Relaxed structures: Ag3Cu2InSn2

In Ag3Cu2InSn2, one Ag atom in 12 (next to 2 Ag, 4 Cu, 2 In and 3 Sn) was replaced by Cd or Au. All runs used one cell of 32 atoms, in which the atoms and the lattice relaxed.

Ag3Cu2InSn2 (Pm), relaxed in r2SCAN:
{"group": "Pm", "cell": {"a": 5.817, "b": 4.407, "c": 5.86, "beta": 91.23}, "sites": [["Ag", "1a", 0.8591, 0, 0.2424], ["Ag", "1b", 0.205, 0.5, 0.7741], ["Ag", "1b", 0.7123, 0.5, 0.9774], ["Cu", "1a", 0.2631, 0, 0.4902], ["Cu", "1b", 0.1468, 0.5, 0.2754], ["In", "1a", 0.8751, 0, 0.7276], ["Sn", "1a", 0.3542, 0, 0.048], ["Sn", "1b", 0.5843, 0.5, 0.465]]}

Ag3Cu2InSn2 (Pm), relaxed in PBEsol:
{"group": "Pm", "cell": {"a": 5.715, "b": 4.407, "c": 5.781, "beta": 91.15}, "sites": [["Ag", "1a", 0.8579, 0, 0.2423], ["Ag", "1b", 0.2038, 0.5, 0.7755], ["Ag", "1b", 0.7147, 0.5, 0.9761], ["Cu", "1a", 0.2684, 0, 0.4912], ["Cu", "1b", 0.1359, 0.5, 0.2789], ["In", "1a", 0.8757, 0, 0.7288], ["Sn", "1a", 0.3588, 0, 0.0441], ["Sn", "1b", 0.5848, 0.5, 0.463]]}

Ag3Cu2InSn2 (Pm), relaxed in HSE06 (doubtful: it relaxed to a cell whose proportions differ from the given one's by over 8%):
{"group": "Pm", "cell": {"a": 5.582, "b": 4.578, "c": 5.921, "beta": 90.59}, "sites": [["Ag", "1a", 0.8491, 0, 0.2474], ["Ag", "1b", 0.205, 0.5, 0.7687], ["Ag", "1b", 0.7115, 0.5, 0.9786], ["Cu", "1a", 0.2863, 0, 0.494], ["Cu", "1b", 0.1374, 0.5, 0.2759], ["In", "1a", 0.8663, 0, 0.7329], ["Sn", "1a", 0.3424, 0, 0.0409], ["Sn", "1b", 0.6019, 0.5, 0.4615]]}

Ag3Cu2InSn2 (Pm), relaxed in HISS (doubtful: it relaxed to a cell whose proportions differ from the given one's by over 8%):
{"group": "Pm", "cell": {"a": 5.509, "b": 4.591, "c": 5.922, "beta": 90.37}, "sites": [["Ag", "1a", 0.8484, 0, 0.2497], ["Ag", "1b", 0.2011, 0.5, 0.7647], ["Ag", "1b", 0.7052, 0.5, 0.9819], ["Cu", "1a", 0.2937, 0, 0.4949], ["Cu", "1b", 0.1431, 0.5, 0.2712], ["In", "1a", 0.8616, 0, 0.735], ["Sn", "1a", 0.3375, 0, 0.0381], ["Sn", "1b", 0.6095, 0.5, 0.4645]]}

Cd substituting for Ag (next to 2 Ag, 4 Cu, 2 In and 3 Sn) in Ag3Cu2InSn2 (Pm), 1 in 12, relaxed in r2SCAN:
32
Lattice="0 -8.7953 0 -5.8925 -4.3976 -5.7573 6.0228 4.3976 -5.8671" pbc="T T T"
Ag -1.107 -6.596 -10.287
Ag -1.194 -2.199 -10.327
In 0.803 -4.286 -10.04
In 0.803 -0.111 -10.04
Sn 2.29 -6.596 -8.666
Cu -1.475 -8.798 -8.642
Cu -1.475 -4.395 -8.642
Sn 2.739 -2.199 -8.509
Cu -0.735 -6.596 -7.422
Cu -0.834 -2.199 -7.442
Ag 0.841 -4.357 -7.188
Ag 0.841 -0.04 -7.188
Sn 3.899 -4.327 -6.17
Sn 3.899 -0.071 -6.17
Sn -2.062 -8.825 -6.044
Sn -2.062 -4.368 -6.044
Ag 1.886 -6.596 -5.798
Ag -4.432 -10.994 -5.722
Ag 1.799 -2.199 -5.679
Ag -3.909 -6.596 -5.549
Ag -1.023 -6.596 -4.578
Cd -1.004 -2.199 -4.354
In 0.946 -4.48 -4.18
In 0.946 0.082 -4.18
Cu -1.457 -8.745 -2.901
Cu -1.457 -4.448 -2.901
Sn 2.594 -2.199 -2.68
Sn 2.515 -6.596 -2.645
Cu -0.649 -6.596 -1.725
Cu -1.316 -2.199 -1.59
Ag 0.739 -4.175 -1.344
Ag 0.739 -0.222 -1.344

Cd substituting for Ag (next to 2 Ag, 4 Cu, 2 In and 3 Sn) in Ag3Cu2InSn2 (Pm), 1 in 12, relaxed in PBEsol:
32
Lattice="0 -8.8155 0 -5.7095 -4.4078 -5.6813 5.8791 4.4078 -5.8341" pbc="T T T"
Ag -1.03 -6.612 -10.213
Ag -1.037 -2.204 -10.232
In 0.85 -4.395 -9.945
In 0.85 -0.013 -9.945
Cu -1.419 -8.815 -8.577
Cu -1.419 -4.408 -8.577
Sn 2.462 -6.612 -8.477
Sn 2.553 -2.204 -8.453
Cu -0.66 -6.612 -7.377
Cu -0.66 -2.204 -7.396
Ag 0.882 -4.391 -7.128
Ag 0.882 -0.016 -7.128
Sn 3.795 -4.389 -6.083
Sn 3.795 -0.019 -6.083
Sn -2.037 -8.779 -5.999
Sn -2.037 -4.445 -5.999
Ag 1.796 -6.612 -5.695
Ag -4.121 -11.019 -5.583
Ag -4.063 -6.612 -5.552
Ag 1.742 -2.204 -5.617
Ag -1.099 -6.612 -4.463
Cd -1.004 -2.204 -4.422
In 0.857 -4.496 -4.177
In 0.857 0.088 -4.177
Cu -1.475 -8.804 -2.837
Cu -1.475 -4.42 -2.837
Sn 2.498 -6.612 -2.656
Sn 2.47 -2.204 -2.694
Cu -0.75 -6.612 -1.612
Cu -0.873 -2.204 -1.56
Ag 0.793 -4.372 -1.377
Ag 0.793 -0.036 -1.377

Cd substituting for Ag (next to 2 Ag, 4 Cu, 2 In and 3 Sn) in Ag3Cu2InSn2 (Pm), 1 in 12, relaxed in HSE06:
32
Lattice="0 -9.1139 0 -5.6485 -4.557 -5.8189 5.785 4.557 -5.9417" pbc="T T T"
Ag -1.041 -6.835 -10.409
Ag -1.069 -2.278 -10.408
In 0.862 -4.535 -10.19
In 0.862 -0.022 -10.19
Cu -1.481 -9.113 -8.792
Cu -1.481 -4.558 -8.792
Sn 2.286 -6.835 -8.644
Sn 2.431 -2.278 -8.613
Cu -0.645 -6.835 -7.535
Cu -0.716 -2.278 -7.521
Ag 0.907 -4.521 -7.312
Ag 0.907 -0.036 -7.312
Sn 3.807 -4.542 -6.17
Sn 3.807 -0.015 -6.17
Sn -1.936 -9.069 -6.136
Sn -1.936 -4.602 -6.136
Ag 1.741 -6.835 -5.806
Ag -4.041 -11.392 -5.717
Ag -4.019 -6.835 -5.705
Ag 1.725 -2.278 -5.739
Ag -1.11 -6.835 -4.529
Cd -1.064 -2.278 -4.473
In 0.851 -4.614 -4.298
In 0.851 0.057 -4.298
Cu -1.527 -9.094 -2.893
Cu -1.527 -4.577 -2.893
Sn 2.352 -6.835 -2.714
Sn 2.384 -2.278 -2.724
Cu -0.757 -6.835 -1.616
Cu -0.915 -2.278 -1.56
Ag 0.836 -4.525 -1.439
Ag 0.836 -0.032 -1.439

Cd substituting for Ag (next to 2 Ag, 4 Cu, 2 In and 3 Sn) in Ag3Cu2InSn2 (Pm), 1 in 12, relaxed in HISS (doubtful: it relaxed to a cell whose proportions differ from the given one's by over 8%):
32
Lattice="0 -9.1289 0 -5.6035 -4.5644 -5.8337 5.7078 4.5644 -5.9249" pbc="T T T"
Ag -1.041 -6.847 -10.395
Ag -1.081 -2.282 -10.385
In 0.843 -4.532 -10.195
In 0.843 -0.032 -10.195
Cu -1.521 -9.13 -8.8
Cu -1.521 -4.564 -8.8
Sn 2.183 -6.847 -8.657
Sn 2.37 -2.282 -8.608
Cu -0.658 -6.847 -7.524
Cu -0.78 -2.282 -7.485
Ag 0.891 -4.521 -7.321
Ag 0.891 -0.044 -7.321
Sn -1.904 -9.089 -6.129
Sn -1.904 -4.605 -6.129
Sn 3.781 -4.544 -6.143
Sn 3.781 -0.02 -6.143
Ag 1.741 -6.847 -5.811
Ag -3.985 -11.411 -5.736
Ag -3.969 -6.847 -5.723
Ag 1.712 -2.282 -5.744
Ag -1.092 -6.847 -4.525
Cd -1.07 -2.282 -4.443
In 0.845 -4.608 -4.311
In 0.845 0.044 -4.311
Cu -1.549 -9.106 -2.898
Cu -1.549 -4.587 -2.898
Sn 2.265 -6.847 -2.728
Sn 2.34 -2.282 -2.717
Cu -0.748 -6.847 -1.61
Ag 0.838 -4.525 -1.454
Cu -0.966 -2.282 -1.54
Ag 0.838 -0.039 -1.454

Au substituting for Ag (next to 2 Ag, 4 Cu, 2 In and 3 Sn) in Ag3Cu2InSn2 (Pm), 1 in 12, relaxed in r2SCAN (doubtful: the result may have an error that comes from the set-up or the analysis):
32
Lattice="0 -8.6209 0 -5.8641 -4.3104 -5.7714 6.1049 4.3104 -5.996" pbc="T T T"
Ag -0.847 -6.466 -10.431
In 0.861 -4.023 -10.221
In 0.861 -0.287 -10.221
Cu -1.317 -8.555 -8.719
Sn 2.242 -6.466 -8.654
Cu -1.317 -4.376 -8.719
Sn 2.897 -2.155 -8.674
Cu -0.941 -2.155 -7.621
Cu -0.522 -6.466 -7.446
Ag 0.996 -4.131 -7.303
Ag 0.996 -0.179 -7.303
Sn 4.051 -4.357 -6.298
Sn 4.051 0.047 -6.298
Sn -1.954 -8.711 -6.155
Sn -1.954 -4.22 -6.155
Ag 2.304 -2.155 -5.782
Ag 1.716 -6.466 -5.723
Ag -4.308 -10.776 -5.615
Ag -3.69 -6.466 -5.642
Ag -0.943 -6.466 -4.585
Ag 4.418 2.155 -4.489
In 0.758 -4.008 -4.353
In 0.758 -0.303 -4.353
Au -1.57 -2.155 -4.318
Cu -1.419 -8.557 -2.859
Cu -1.419 -4.374 -2.859
Sn 2.166 -6.466 -2.753
Sn 2.749 -2.155 -2.788
Cu -1.09 -2.155 -1.685
Cu -0.591 -6.466 -1.635
Ag 0.889 -4.123 -1.425
Ag 0.889 -0.187 -1.425

Au substituting for Ag (next to 2 Ag, 4 Cu, 2 In and 3 Sn) in Ag3Cu2InSn2 (Pm), 1 in 12, relaxed in PBEsol:
32
Lattice="0 -8.7695 0 -5.699 -4.3848 -5.6735 5.8723 4.3848 -5.8325" pbc="T T T"
Ag -0.992 -6.577 -10.206
Ag -1.068 -2.192 -10.156
In 0.849 -4.357 -9.947
In 0.849 -0.028 -9.947
Cu -1.401 -8.775 -8.534
Cu -1.401 -4.379 -8.534
Sn 2.578 -2.192 -8.5
Sn 2.486 -6.577 -8.424
Cu -0.649 -6.577 -7.34
Cu -0.72 -2.192 -7.274
Ag 0.924 -4.365 -7.14
Ag 0.924 -0.02 -7.14
Sn 3.813 -4.416 -6.079
Sn 3.813 0.031 -6.079
Sn -2.019 -8.753 -5.97
Sn -2.019 -4.402 -5.97
Ag 1.9 -2.192 -5.685
Ag -4.068 -6.577 -5.585
Ag 1.704 -6.577 -5.586
Ag -4.097 -10.962 -5.544
Ag -1.031 -6.577 -4.443
Au -1.22 -2.192 -4.443
In 0.769 -4.286 -4.226
In 0.769 -0.099 -4.226
Cu -1.493 -8.773 -2.825
Cu -1.493 -4.381 -2.825
Sn 2.417 -6.577 -2.69
Sn 2.499 -2.192 -2.708
Cu -0.775 -6.577 -1.585
Cu -0.75 -2.192 -1.638
Ag 0.837 -4.392 -1.422
Ag 0.837 0.007 -1.422

Au substituting for Ag (next to 2 Ag, 4 Cu, 2 In and 3 Sn) in Ag3Cu2InSn2 (Pm), 1 in 12, relaxed in HSE06 (doubtful: the result may have an error that comes from the set-up or the analysis):
32
Lattice="0 -8.9038 0 -5.7343 -4.4519 -5.81 5.9043 4.4519 -5.9695" pbc="T T T"
Ag -0.891 -6.678 -10.388
In 0.857 -4.276 -10.228
In 0.857 -0.176 -10.228
Cu -1.439 -8.89 -8.75
Cu -1.439 -4.465 -8.75
Sn 2.629 -2.226 -8.694
Sn 2.226 -6.678 -8.644
Cu -0.639 -6.678 -7.462
Cu -0.887 -2.226 -7.513
Ag 0.956 -4.345 -7.324
Ag 0.956 -0.107 -7.324
Sn 3.927 -4.499 -6.221
Sn 3.927 0.047 -6.221
Sn -1.93 -8.95 -6.115
Sn -1.93 -4.405 -6.115
Ag 2.158 -2.226 -5.829
Ag -4.152 -11.13 -5.686
Ag -3.742 -6.678 -5.726
Ag 1.706 -6.678 -5.736
Ag -0.959 -6.678 -4.525
Ag 4.436 2.226 -4.494
In 0.765 -4.217 -4.363
Au -1.435 -2.226 -4.418
In 0.765 -0.235 -4.363
Cu -1.527 -8.895 -2.895
Cu -1.527 -4.461 -2.895
Sn 2.15 -6.678 -2.768
Sn 2.535 -2.226 -2.79
Cu -0.933 -2.226 -1.673
Cu -0.719 -6.678 -1.605
Ag 0.878 -4.355 -1.458
Ag 0.878 -0.096 -1.458

Au substituting for Ag (next to 2 Ag, 4 Cu, 2 In and 3 Sn) in Ag3Cu2InSn2 (Pm), 1 in 12, relaxed in HISS (doubtful: the result may have an error that comes from the set-up or the analysis):
32
Lattice="0 -8.9333 0 -5.6966 -4.4666 -5.8496 5.7974 4.4666 -5.942" pbc="T T T"
Ag -0.893 -6.7 -10.368
In 0.816 -4.269 -10.249
In 0.816 -0.198 -10.249
Cu -1.503 -8.922 -8.768
Cu -1.503 -4.478 -8.768
Sn 2.048 -6.7 -8.691
Sn 2.531 -2.233 -8.688
Cu -1.042 -2.233 -7.515
Cu -0.679 -6.7 -7.449
Ag 0.907 -4.319 -7.341
Ag 0.907 -0.148 -7.341
Sn 3.892 -4.509 -6.174
Sn 3.892 0.043 -6.174
Sn -1.889 -8.978 -6.102
Sn -1.889 -4.422 -6.102
Ag -4.097 -11.167 -5.767
Ag -3.657 -6.7 -5.76
Ag 1.684 -6.7 -5.795
Ag 2.168 -2.233 -5.827
Ag -0.931 -6.7 -4.498
Ag 4.336 2.233 -4.454
In 0.758 -4.21 -4.374
Au -1.455 -2.233 -4.41
In 0.758 -0.256 -4.374
Cu -1.555 -8.927 -2.904
Cu -1.555 -4.473 -2.904
Sn 1.999 -6.7 -2.812
Sn 2.478 -2.233 -2.779
Cu -1.045 -2.233 -1.66
Cu -0.726 -6.7 -1.587
Ag 0.868 -4.335 -1.465
Ag 0.868 -0.132 -1.465
